Relaxed structures: Sr2Cu2CoO2S2

Films of Sr2Cu2CoO2S2 with (100) faces were cut to different thicknesses. Each has the bulk's composition, and bare surfaces. The in-plane lattice was held at the bulk's, and all atoms relaxed.

Sr2Cu2CoO2S2 (I4/mmm), spin-polarized, relaxed in r2SCAN:
{"group": "I4/mmm", "cell": {"a": 3.894, "c": 18.52}, "sites": [["Co", "2a", 0, 0, 0], ["Cu", "4d", 0, 0.5, 0.25], ["O", "4c", 0, 0.5, 0], ["S", "4e", 0, 0, 0.1741], ["Sr", "4e", 0, 0, 0.4076]]}

The (100) surface of Sr2Cu2CoO2S2 (I4/mmm), 3.8 Å film, spin-polarized, relaxed in PBEsol:
18
Lattice="3.7914 0 0 0 18.6484 0 0 0 14.901" pbc="T T F"
O 0 9.324 3.304
Co 1.896 9.324 3.391
Sr 0 7.673 5.202
Sr 0 10.975 5.202
O 1.896 9.324 5.374
S 1.896 5.551 5.953
S 1.896 13.097 5.953
Cu 0 4.92 6.807
Cu 0 13.728 6.807
Cu 1.896 4.404 8.094
Cu 1.896 14.244 8.094
S 0 3.773 8.947
S 0 14.875 8.947
O 0 0 9.527
Sr 1.896 1.651 9.699
Sr 1.896 16.998 9.699
Co 0 0 11.51
O 1.896 0 11.597

The (100) surface of Sr2Cu2CoO2S2 (I4/mmm), 3.8 Å film, spin-polarized, relaxed in r2SCAN:
18
Lattice="3.8941 0 0 0 18.5222 0 0 0 14.901" pbc="T T F"
O 0 9.261 3.258
Co 1.947 9.261 3.299
Sr 0 7.624 5.211
Sr 0 10.899 5.211
O 1.947 9.261 5.337
S 1.947 5.491 5.953
S 1.947 13.031 5.953
Cu 0 4.863 6.802
Cu 0 13.659 6.802
Cu 1.947 4.398 8.099
Cu 1.947 14.125 8.099
S 0 3.77 8.948
S 0 14.752 8.948
O 0 0 9.564
Sr 1.947 1.637 9.69
Sr 1.947 16.885 9.69
Co 0 0 11.602
O 1.947 0 11.643

The (100) surface of Sr2Cu2CoO2S2 (I4/mmm), 5.7 Å film, spin-polarized, relaxed in PBEsol:
27
Lattice="3.7914 0 0 0 18.6484 0 0 0 16.802" pbc="T T F"
S 1.896 5.32 6.231
S 1.896 13.329 6.231
O 0 0 6.293
Sr 1.896 1.654 6.494
O 0 9.324 6.491
Co 1.896 9.324 6.544
Sr 1.896 16.994 6.494
Cu 0 4.434 6.921
Cu 0 14.215 6.921
Co 0 0 8.401
O 1.896 0 8.401
S 0 2.642 8.401
Cu 1.896 5.048 8.401
Sr 0 7.596 8.401
O 1.896 9.324 8.401
Sr 0 11.052 8.401
Cu 1.896 13.6 8.401
S 0 16.007 8.401
Cu 0 4.434 9.881
Cu 0 14.215 9.881
Sr 1.896 1.654 10.308
O 0 9.324 10.311
Co 1.896 9.324 10.258
Sr 1.896 16.994 10.308
O 0 0 10.509
S 1.896 5.32 10.571
S 1.896 13.329 10.571

The (100) surface of Sr2Cu2CoO2S2 (I4/mmm), 5.7 Å film, spin-polarized, relaxed in r2SCAN:
27
Lattice="3.8941 0 0 0 18.5222 0 0 0 16.802" pbc="T T F"
O 0 0 6.242
S 1.947 5.313 6.227
S 1.947 13.209 6.227
O 0 9.261 6.401
Co 1.947 9.261 6.403
Sr 1.947 1.661 6.473
Sr 1.947 16.861 6.473
Cu 0 4.489 6.925
Cu 0 14.033 6.925
Co 0 0 8.401
O 1.947 0 8.401
S 0 2.658 8.401
Cu 1.947 5.041 8.401
Sr 0 7.594 8.401
O 1.947 9.261 8.401
Sr 0 10.929 8.401
Cu 1.947 13.481 8.401
S 0 15.864 8.401
Cu 0 4.489 9.877
Cu 0 14.033 9.877
Sr 1.947 1.661 10.329
Sr 1.947 16.861 10.329
O 0 9.261 10.401
Co 1.947 9.261 10.399
O 0 0 10.56
S 1.947 5.313 10.575
S 1.947 13.209 10.575

The (100) surface of Sr2Cu2CoO2S2 (I4/mmm), 7.6 Å film, spin-polarized, relaxed in PBEsol:
36
Lattice="3.7914 0 0 0 18.6484 0 0 0 18.7029" pbc="T T F"
O 0 9.324 5.99
Co 1.896 9.324 6.101
S 1.896 5.213 6.25
S 1.896 13.435 6.25
O 0 0 6.833
Sr 1.896 1.671 6.955
Cu 0 4.405 6.97
Cu 0 14.244 6.97
Sr 1.896 16.978 6.955
Sr 0 7.54 7.796
Sr 0 11.109 7.796
O 1.896 9.324 7.987
Cu 1.896 4.704 8.525
Cu 1.896 13.945 8.525
Co 0 0 8.829
O 1.896 0 8.814
S 0 2.905 8.757
S 0 15.744 8.757
S 1.896 6.419 9.946
O 0 9.324 9.889
Co 1.896 9.324 9.874
S 1.896 12.229 9.946
Cu 0 4.62 10.178
Cu 0 14.028 10.178
O 0 0 10.716
Sr 1.896 1.785 10.907
Sr 1.896 16.864 10.907
Cu 1.896 4.92 11.733
Sr 0 7.653 11.748
Sr 0 10.995 11.748
Cu 1.896 13.729 11.733
O 1.896 9.324 11.869
S 0 4.111 12.453
S 0 14.537 12.453
Co 0 0 12.602
O 1.896 0 12.713

The (100) surface of Sr2Cu2CoO2S2 (I4/mmm), 7.6 Å film, spin-polarized, relaxed in r2SCAN:
36
Lattice="3.8941 0 0 0 18.5222 0 0 0 18.7029" pbc="T T F"
O 0 9.261 5.869
Co 1.947 9.261 5.912
S 1.947 5.12 6.255
S 1.947 13.402 6.255
O 0 0 6.711
Sr 1.947 1.652 6.88
Sr 1.947 16.87 6.88
Cu 0 4.378 6.997
Cu 0 14.144 6.997
Sr 0 7.543 7.769
O 1.947 9.261 7.845
Sr 0 10.979 7.769
Cu 1.947 4.757 8.531
Cu 1.947 13.765 8.531
Co 0 0 8.825
O 1.947 0 8.797
S 0 2.8 8.751
S 0 15.723 8.751
O 0 9.261 9.906
Co 1.947 9.261 9.878
S 1.947 6.461 9.952
S 1.947 12.061 9.952
Cu 0 4.504 10.172
Cu 0 14.018 10.172
O 0 0 10.858
Sr 1.947 1.718 10.934
Sr 1.947 16.804 10.934
Cu 1.947 4.883 11.706
Cu 1.947 13.639 11.706
Sr 0 7.609 11.823
Sr 0 10.913 11.823
O 1.947 9.261 11.991
S 0 4.141 12.448
S 0 14.382 12.448
Co 0 0 12.791
O 1.947 0 12.834
